PtInPb (P4/nmm)

PtInPb was modelled from PtIn2 (Fm-3m) by making a 1 + 1 superlattice of In and Al (001) planes, then replacing Al by Pb.

Method
Structure relaxed by r2SCAN in our DFT code. Also run on that structure: RPA@r2SCAN (VASP). Relaxed separately: PBEsol (our DFT code) and the machine-learned potential PET-OMat-S.

Computing times, on virtual CPUs of a shared AMD EPYC server
Method | k-points | One run
r2SCAN (our DFT code) | 9×9×7 | 50 s on 1 CPU
r2SCAN (VASP) | 9×9×7 | not given
PBEsol (our DFT code) | 9×9×7 | 37 s on 1 CPU
LAK (VASP) | 9×9×7 | not given
r2SCAN-L (VASP) | 9×9×7 | not given
HSE12+SOC (our DFT code) | 7×7×6 | 2.4 min on 16 CPUs
HSE06 (our DFT code) | 7×7×6 | 43 s on 6 CPUs
RPA@r2SCAN (VASP) | n/a | not given
PET-OMat-S | n/a | under 1 s on 1 CPU
One run is the wall time to compute the 6-atom cell from scratch, at fixed geometry with those k-points, plus any analysis of its bands, orbitals and charges, which differs between methods. The RPA's time for a cell covers about twenty starts of its program, on the primitive cell and several k-meshes, which count as one run.

The RPA's numerical error is about 5 meV per atom in a crystal with a clear gap and 15 in one without, or at times three times that, so it doesn't resolve smaller differences. The density of states is a broadened average over interpolated bands, and can be 20% or more from the value at the Fermi level itself.

Structure
The crystal is tetragonal (P4/nmm). Its primitive cell in POSCAR format:
PtInPb
1.0
0 0 4.6605
-4.6605 0 0
0 -6.5769 0
Pb In Pt
2 2 2
Direct
0 0.5 0.75
0.5 0 0.75
0.5 0 0.25
0 0.5 0.25
0 0 0.0202
0.5 0.5 0.4798

Properties
Formation energy (eV/atom): r2SCAN gives −0.428, PBEsol gives −0.328, RPA@r2SCAN gives −0.373, PET-OMat-S gives −0.317
Volume per atom (Å³): r2SCAN gives 23.81, PBEsol gives 23.38, PET-OMat-S gives 24.58
Bulk modulus (GPa): PET-OMat-S gives 71
Density of states at E_F (states/eV per atom): r2SCAN gives 0.35, PBEsol gives 0.36
Highest phonon at Γ (cm⁻¹): PBEsol gives 150, PET-OMat-S gives 137

It has no band gap in r2SCAN. It has none in HSE12+SOC or HSE06 either.

Stability
At 0 K, PBEsol finds no imaginary vibration at the zone centre.